Relaxed structures: Ti6MnCo

The Mn and Co atoms of Ti6MnCo were arranged in different patterns on the sites that they share. All patterns used one cell of 16 atoms with 4 of these sites, and the atoms and the lattice relaxed.

Ti6MnCo (Fmmm), relaxed in r2SCAN (VASP):
{"group": "Fmmm", "cell": {"a": 5.962, "b": 5.964, "c": 13.524}, "sites": [["Co", "4b", 0, 0, 0.5], ["Mn", "4a", 0, 0, 0], ["Ti", "8i", 0, 0, 0.2469], ["Ti", "16j", 0.25, 0.25, 0.1081]]}

Ti6MnCo (Fmmm), relaxed in PBEsol (VASP):
{"group": "Fmmm", "cell": {"a": 5.901, "b": 5.902, "c": 13.31}, "sites": [["Co", "4b", 0, 0, 0.5], ["Mn", "4a", 0, 0, 0], ["Ti", "8i", 0, 0, 0.247], ["Ti", "16j", 0.25, 0.25, 0.1088]]}

Ti6MnCo (Pmmm), relaxed in r2SCAN (VASP):
{"group": "Pmmm", "cell": {"a": 3.003, "b": 5.959, "c": 6.723}, "sites": [["Co", "1e", 0, 0.5, 0], ["Mn", "1a", 0, 0, 0], ["Ti", "1c", 0, 0, 0.5], ["Ti", "1g", 0, 0.5, 0.5], ["Ti", "4v", 0.5, 0.2469, 0.2156]]}

Ti6MnCo (Pmmm), relaxed in PBEsol (VASP):
{"group": "Pmmm", "cell": {"a": 2.974, "b": 5.89, "c": 6.618}, "sites": [["Co", "1e", 0, 0.5, 0], ["Mn", "1a", 0, 0, 0], ["Ti", "1c", 0, 0, 0.5], ["Ti", "1g", 0, 0.5, 0.5], ["Ti", "4v", 0.5, 0.2473, 0.2171]]}

Ti6MnCo (Cmmm), relaxed in r2SCAN (VASP):
{"group": "Cmmm", "cell": {"a": 5.957, "b": 13.455, "c": 3.002}, "sites": [["Co", "2b", 0, 0.5, 0], ["Mn", "2a", 0, 0, 0], ["Ti", "4i", 0, 0.249, 0], ["Ti", "8q", 0.2465, 0.1077, 0.5]]}

Ti6MnCo (Cmmm), relaxed in PBEsol (VASP):
{"group": "Cmmm", "cell": {"a": 5.89, "b": 13.243, "c": 2.974}, "sites": [["Co", "2b", 0, 0.5, 0], ["Mn", "2a", 0, 0, 0], ["Ti", "4i", 0, 0.2491, 0], ["Ti", "8q", 0.2469, 0.1085, 0.5]]}
